Crystal record: Zr2Ta6Rh (Immm)

Zr2Ta6Rh was modelled from Nb8Rh (I4/mmm) by replacing Nb by Zr, then replacing 75% of the Zr by Ta in an ordered pattern.

Method
We optimised the atoms and lattice with plane-wave r2SCAN, keeping the symmetry. For comparison we relaxed it with the hybrid HSE06, PBEsol and the machine-learned potential PET-OMat-S.

Computing times, on virtual CPUs of a shared AMD EPYC server
Method | k-points | One run
r2SCAN | 10×10×10 | 92 s on 2 CPUs
PBEsol | 10×10×10 | 1.7 min on 1 CPU
HSE06 | 10×10×10 | 91 s on 16 CPUs
PET-OMat-S | n/a | under 1 s on 1 CPU
One run is the wall time to compute the 9-atom cell from scratch, at fixed geometry with those k-points, plus any analysis of its bands, orbitals and charges, which differs between methods.

HSE06 tends to make a metal's bands too wide and its moments too large, so a GGA is often nearer to measurement. The density of states is a broadened average over interpolated bands, and can be 20% or more from the value at the Fermi level itself.

Structure
data_Zr2Ta6Rh
_symmetry_space_group_name_H-M 'Immm'
_symmetry_Int_Tables_number 71
_cell_length_a 3.338
_cell_length_b 9.897
_cell_length_c 9.996
_cell_angle_alpha 90
_cell_angle_beta 90
_cell_angle_gamma 90
loop_
_atom_site_label
_atom_site_fract_x
_atom_site_fract_y
_atom_site_fract_z
Ta1 0 0.3375 0.3335
Ta2 0 0 0.3155
Zr1 0 0.3355 0
Rh1 0 0 0

Properties
Property | Method and value
Formation energy (eV/atom) | r2SCAN gives −0.034, HSE06 gives −0.054, PBEsol gives −0.051, PET-OMat-S gives −0.040
Volume per atom (Å³) | r2SCAN gives 18.35, HSE06 gives 18.33, PBEsol gives 17.90, PET-OMat-S gives 18.59
Bulk modulus (GPa) | PET-OMat-S gives 159
Density of states within 0.4 eV of E_F (states/eV per atom) | r2SCAN gives 1.04, HSE06 gives 0.87, PBEsol gives 1.07

It has no band gap in r2SCAN, and the states at the Fermi level are mainly Ta d and Zr d. It has none in HSE06 either.

Stability
At 0 K, PET-OMat-S finds no imaginary vibration in a supercell of 36 atoms. Its r2SCAN energy of mixing from Zr8Rh and Ta8Rh in the I4/mmm structure is +114 meV/atom.